Relaxed structures: Ni4SiGe3

Biaxial strain was applied to Ni4SiGe3 in the (001) plane. Positive strain is tensile. Indices refer to the conventional cell of the ordered crystal (Pm). The atoms and the rest of the lattice relaxed, so that the only stress is the imposed one.

Ni4SiGe3 (Pm), -2% biaxial strain in the (001) plane, relaxed in r2SCAN (VASP):
{"group": "Pm", "cell": {"a": 5.178, "b": 3.332, "c": 5.891, "beta": 90.1}, "sites": [["Ge", "1a", 0.1911, 0, 0.4174], ["Ge", "1b", 0.3133, 0.5, 0.9227], ["Ge", "1b", 0.8122, 0.5, 0.5813], ["Ni", "1a", 0.0006, 0, 0.8138], ["Ni", "1a", 0.5075, 0, 0.698], ["Ni", "1b", 0.5013, 0.5, 0.2992], ["Ni", "1b", 0.9854, 0.5, 0.1883], ["Si", "1a", 0.6885, 0, 0.0792]]}

Ni4SiGe3 (Pm), -2% biaxial strain in the (001) plane, relaxed in PBEsol (VASP):
{"group": "Pm", "cell": {"a": 5.174, "b": 3.338, "c": 5.828, "beta": 90.08}, "sites": [["Ge", "1a", 0.1898, 0, 0.4145], ["Ge", "1b", 0.3144, 0.5, 0.92], ["Ge", "1b", 0.8136, 0.5, 0.5842], ["Ni", "1a", 0.0021, 0, 0.8162], ["Ni", "1a", 0.5087, 0, 0.6949], ["Ni", "1b", 0.5001, 0.5, 0.3023], ["Ni", "1b", 0.984, 0.5, 0.1861], ["Si", "1a", 0.6873, 0, 0.0818]]}

Ni4SiGe3 (Pm), -1% biaxial strain in the (001) plane, relaxed in r2SCAN (VASP):
{"group": "Pm", "cell": {"a": 5.231, "b": 3.366, "c": 5.825, "beta": 90.06}, "sites": [["Ge", "1a", 0.1911, 0, 0.4155], ["Ge", "1b", 0.3131, 0.5, 0.9204], ["Ge", "1b", 0.8124, 0.5, 0.5834], ["Ni", "1a", 0.0006, 0, 0.8148], ["Ni", "1a", 0.508, 0, 0.6969], ["Ni", "1b", 0.5016, 0.5, 0.3004], ["Ni", "1b", 0.9851, 0.5, 0.1875], ["Si", "1a", 0.6882, 0, 0.081]]}

Ni4SiGe3 (Pm), -1% biaxial strain in the (001) plane, relaxed in PBEsol (VASP):
{"group": "Pm", "cell": {"a": 5.227, "b": 3.372, "c": 5.76, "beta": 90.03}, "sites": [["Ge", "1a", 0.1896, 0, 0.4122], ["Ge", "1b", 0.3144, 0.5, 0.9178], ["Ge", "1b", 0.8139, 0.5, 0.5866], ["Ni", "1a", 0.0024, 0, 0.8172], ["Ni", "1a", 0.5093, 0, 0.6936], ["Ni", "1b", 0.5002, 0.5, 0.3035], ["Ni", "1b", 0.9833, 0.5, 0.1852], ["Si", "1a", 0.687, 0, 0.0838]]}

Ni4SiGe3 (Pm), +1% biaxial strain in the (001) plane, relaxed in r2SCAN (VASP):
{"group": "Pm", "cell": {"a": 5.336, "b": 3.434, "c": 5.704, "beta": 90.04}, "sites": [["Ge", "1a", 0.3126, 0, 0.0835], ["Ge", "1a", 0.8125, 0, 0.412], ["Ge", "1b", 0.191, 0.5, 0.5887], ["Ni", "1a", 0.5027, 0, 0.698], ["Ni", "1a", 0.9845, 0, 0.8134], ["Ni", "1b", 0.0004, 0.5, 0.1838], ["Ni", "1b", 0.5085, 0.5, 0.3051], ["Si", "1b", 0.6878, 0.5, 0.9155]]}

Ni4SiGe3 (Pm), +1% biaxial strain in the (001) plane, relaxed in PBEsol (VASP):
{"group": "Pm", "cell": {"a": 5.332, "b": 3.44, "c": 5.63, "beta": 90.09}, "sites": [["Ge", "1a", 0.3142, 0, 0.0866], ["Ge", "1a", 0.8142, 0, 0.4085], ["Ge", "1b", 0.1894, 0.5, 0.5924], ["Ni", "1a", 0.5007, 0, 0.6944], ["Ni", "1a", 0.982, 0, 0.8161], ["Ni", "1b", 0.0028, 0.5, 0.1812], ["Ni", "1b", 0.5103, 0.5, 0.3086], ["Si", "1b", 0.6864, 0.5, 0.9123]]}

Ni4SiGe3 (Pm), +2% biaxial strain in the (001) plane, relaxed in r2SCAN (VASP):
{"group": "Pm", "cell": {"a": 5.389, "b": 3.468, "c": 5.643, "beta": 90.09}, "sites": [["Ge", "1a", 0.3125, 0, 0.0856], ["Ge", "1a", 0.8127, 0, 0.4098], ["Ge", "1b", 0.1909, 0.5, 0.5907], ["Ni", "1a", 0.5033, 0, 0.6971], ["Ni", "1a", 0.9841, 0, 0.8141], ["Ni", "1b", 0.0002, 0.5, 0.183], ["Ni", "1b", 0.5087, 0.5, 0.3061], ["Si", "1b", 0.6875, 0.5, 0.9136]]}

Ni4SiGe3 (Pm), +2% biaxial strain in the (001) plane, relaxed in PBEsol (VASP):
{"group": "Pm", "cell": {"a": 5.385, "b": 3.474, "c": 5.564, "beta": 90.15}, "sites": [["Ge", "1a", 0.3138, 0, 0.0889], ["Ge", "1a", 0.8143, 0, 0.4059], ["Ge", "1b", 0.1895, 0.5, 0.5946], ["Ni", "1a", 0.5012, 0, 0.6936], ["Ni", "1a", 0.9813, 0, 0.8167], ["Ni", "1b", 0.0029, 0.5, 0.1804], ["Ni", "1b", 0.5108, 0.5, 0.3096], ["Si", "1b", 0.6861, 0.5, 0.9102]]}

Ni4SiGe3 (Pm), +2% biaxial strain in the (001) plane, other dimensions held, relaxed in r2SCAN (VASP):
{"group": "Pm", "cell": {"a": 5.389, "b": 3.468, "c": 5.764, "beta": 90.01}, "sites": [["Ge", "1a", 0.193, 0, 0.4115], ["Ge", "1b", 0.3107, 0.5, 0.9169], ["Ge", "1b", 0.8108, 0.5, 0.5877], ["Ni", "1a", 0.5072, 0, 0.6971], ["Ni", "1a", 0.9986, 0, 0.8149], ["Ni", "1b", 0.5045, 0.5, 0.2999], ["Ni", "1b", 0.9854, 0.5, 0.1877], ["Si", "1a", 0.6897, 0, 0.0842]]}

Ni4SiGe3 (Pm), +2% biaxial strain in the (001) plane, other dimensions held, relaxed in PBEsol (VASP):
{"group": "Pm", "cell": {"a": 5.385, "b": 3.474, "c": 5.695, "beta": 90.03}, "sites": [["Ge", "1a", 0.3121, 0, 0.0862], ["Ge", "1a", 0.8124, 0, 0.409], ["Ge", "1b", 0.1914, 0.5, 0.5919], ["Ni", "1a", 0.5025, 0, 0.6966], ["Ni", "1a", 0.9831, 0, 0.8149], ["Ni", "1b", 0.0011, 0.5, 0.1823], ["Ni", "1b", 0.5092, 0.5, 0.3065], ["Si", "1b", 0.6883, 0.5, 0.9127]]}
